Trigonal Mg4Sn3SiAs8 from first principles

This crystal was derived from MgGeN2 (P3m1; itself made from AlN by substitution) by replacing Ge by Si, then replacing 75% of the Si by Sn in an ordered pattern, then replacing N by As.

Method
PBE: plane-wave DFT (our DFT code), gave the structure
PET-OMat-S: machine-learned potential, relaxed for itself
MS2: meta-GGA DFT (VASP), at the PBE geometry

Computing times, on virtual CPUs of a shared Intel Xeon (Granite Rapids) server
Method | k-points | One run
PBE (our DFT code) | 5×4×4 | 4 min on 1 CPU
MS2 (VASP) | 5×4×4 | not given
HSE06 (our DFT code) | 3×3×3 | 1.9 min on 12 CPUs
PET-OMat-S | n/a | under 1 s on 1 CPU
One run is the wall time to compute the 16-atom cell from scratch, at fixed geometry with those k-points, plus any analysis of its bands, orbitals and charges, which differs between methods.

The density of states is a broadened average over interpolated bands, and can be 20% or more from the value at the Fermi level itself.

Properties
Property | PBE | PET-OMat-S | MS2
Formation energy (eV/atom) | −0.234 | −0.232 | n/a
Volume per atom (Å³) | 27.62 | 27.68 | n/a
Bulk modulus (GPa) | 44 | 43 | n/a
Density of states within 0.4 eV of E_F (states/eV per atom) | 0.17 | n/a | 0.11
Shear modulus (GPa) | 17 | 15 | n/a
Highest phonon at Γ (cm⁻¹) | 403 | 388 | n/a

It has no band gap in PBE, and the states at the Fermi level are mainly As p.

Stability
At 0 K, PBE finds no imaginary vibration at the zone centre.

Structure
data_Mg4Sn3SiAs8
_symmetry_space_group_name_H-M 'P3m1'
_symmetry_Int_Tables_number 156
_cell_length_a 8.545
_cell_length_b 8.545
_cell_length_c 6.988
_cell_angle_alpha 90
_cell_angle_beta 90
_cell_angle_gamma 120
loop_
_atom_site_label
_atom_site_fract_x
_atom_site_fract_y
_atom_site_fract_z
As1 0.337 0.1685 0.1009
As2 0.3333 0.6667 0.1505
As3 0.0243 0.5122 0.6278
As4 0 0 0.6346
Mg1 0.0099 0.5049 0.0247
Mg2 0 0 0.0305
Sn1 0.3319 0.1659 0.4687
Si1 0.3333 0.6667 0.4785